Computed properties of RbMgCrI6 (P312)

RbMgCrI6 was built from RbMgCrBr6 (P312) by replacing Br by I.

Method
We optimised the atoms and lattice with plane-wave HSE06 in VASP, keeping the symmetry. We then ran PBEsol+U+SOC (VASP; U = 3.7 eV on Cr d) on the result. For comparison we relaxed it with r2SCAN (VASP).

Computing times, on virtual CPUs of a shared Intel Xeon server
Method | k-points | One run
HSE06 (VASP) | 3×3×2 | not given
r2SCAN (VASP) | 5×5×3 | not given
PBEsol+U+SOC (VASP) | 5×5×3 | not given
SCAN (GPAW) | 5×5×3 | 5.7 min on 6 CPUs
M08-HX (VASP) | 3×3×2 | not given
PBEsol+DMFT (w2dynamics) | 6×6×4 | not given
One run is the wall time to compute the 9-atom cell from scratch, at fixed geometry with those k-points, plus any analysis of its bands, orbitals and charges, which differs between methods. Semilocal runs correct the energies, forces and stresses of HSE06 (VASP) for a coarse k-mesh, and a single run's time leaves them out. DMFT's k-points and times are for primitive cells, which can have fewer atoms, and one run covers its bands and all the iterations of its loop.

The formation energy's elemental references include the I2 molecule. The HSE06 k-mesh is coarse, which can put its gap about 0.05 eV off. The spins were started parallel, and another order may lie lower.

Structure
{"space_group": "P312 (No. 149)", "abc_angstrom": [7.339, 7.339, 8.334], "angles": [90, 90, 120], "sites": [["Mg", "1d", 0.3333, 0.6667, 0.5], ["Cr", "1f", 0.6667, 0.3333, 0.5], ["I", "6l", 0.3749, 0.016, 0.3083], ["Rb", "1a", 0, 0, 0]]}

Rb has 6 I at 3.72 Å; Mg has 6 I at 2.90 Å; Cr has 6 I at 2.75 Å.

Properties
Property | HSE06 | r2SCAN | PBEsol+U+SOC
Band gap (eV) | 2.21 | 1.54 | 0.91
Formation energy (eV/atom) | −1.125 | −1.207 | n/a
Spin moment per atom (μB) | 0.33 | 0.33 | 0.34
Volume per atom (Å³) | 43.19 | 42.65 | n/a
Harmonic-mean electron mass (m_e) | 3.890 | 3.785 | n/a

M08-HX typically makes a semiconductor's gap 2.1 eV too wide. The hybrid M08-HX in the program VASP disagrees on the band gap, giving 4.21 eV. PBEsol in the program VASP disagrees on the harmonic-mean electron mass, giving 2.417 m_e. Dynamical mean-field theory (PBEsol+DMFT in w2dynamics; U = 5.7 eV and J = 0.7 eV on Cr d; a static U of 3 eV on I p) describes the paramagnet at 600 K. Such results depend on U and J, and a gap is typically 0.6 eV off. The paramagnet is an insulator, whose states are 18% Cr d just below the gap and 47% just above. It has a gap of about 1.4 eV and unscreened d moments of up to 3.4 μB.

Stability
At 0 K, the machine-learned potential PET-OMat-S finds no imaginary vibration in a supercell of 72 atoms.